Relaxed structures: W2S3Te

A uniaxial stress strained W2S3Te along [100]. Positive strain is tensile. Indices refer to the conventional cell of the ordered crystal (Pmc21). On the hexagonal axes of the simpler crystal in which S and Te aren't told apart, [100] is of the type <11-20>. The atoms and the rest of the lattice relaxed, so that the only stress is the imposed one.

W2S3Te (Pmc21), -1.2% uniaxial strain along [100], relaxed in PBE+D3(BJ) (VASP):
{"group": "Pmc2_1", "cell": {"a": 3.2, "b": 5.58, "c": 12.828}, "sites": [["S", "2a", 0, 0.3363, 0.1261], ["S", "2b", 0.5, 0.1635, 0.6221], ["S", "2b", 0.5, 0.1636, 0.8658], ["Te", "2a", 0, 0.3376, 0.3975], ["W", "2a", 0, 0.3258, 0.7443], ["W", "2b", 0.5, 0.1644, 0.2442]]}

W2S3Te (Pmc21), -2.4% uniaxial strain along [100], relaxed in PBE+D3(BJ) (VASP):
{"group": "Pmc2_1", "cell": {"a": 3.161, "b": 5.591, "c": 12.851}, "sites": [["S", "2a", 0, 0.3373, 0.1257], ["S", "2b", 0.5, 0.1622, 0.6219], ["S", "2b", 0.5, 0.1625, 0.8661], ["Te", "2a", 0, 0.3386, 0.3977], ["W", "2a", 0, 0.3257, 0.7443], ["W", "2b", 0.5, 0.1647, 0.2442]]}

W2S3Te (Pmc21), -3.6% uniaxial strain along [100], relaxed in PBE+D3(BJ) (VASP):
{"group": "Pmc2_1", "cell": {"a": 3.122, "b": 5.601, "c": 12.875}, "sites": [["S", "2a", 0, 0.3382, 0.1254], ["S", "2b", 0.5, 0.1612, 0.6217], ["S", "2b", 0.5, 0.1616, 0.8664], ["Te", "2a", 0, 0.3395, 0.398], ["W", "2a", 0, 0.3258, 0.7443], ["W", "2b", 0.5, 0.1648, 0.2442]]}

W2S3Te (Pmc21), -3.6% uniaxial strain along [100], other dimensions held, relaxed in PBE+D3(BJ) (VASP):
{"group": "Pmc2_1", "cell": {"a": 3.122, "b": 5.569, "c": 12.806}, "sites": [["S", "2a", 0, 0.3371, 0.1244], ["S", "2b", 0.5, 0.1619, 0.621], ["S", "2b", 0.5, 0.1624, 0.8672], ["Te", "2a", 0, 0.3386, 0.399], ["W", "2a", 0, 0.3266, 0.7443], ["W", "2b", 0.5, 0.1646, 0.2442]]}
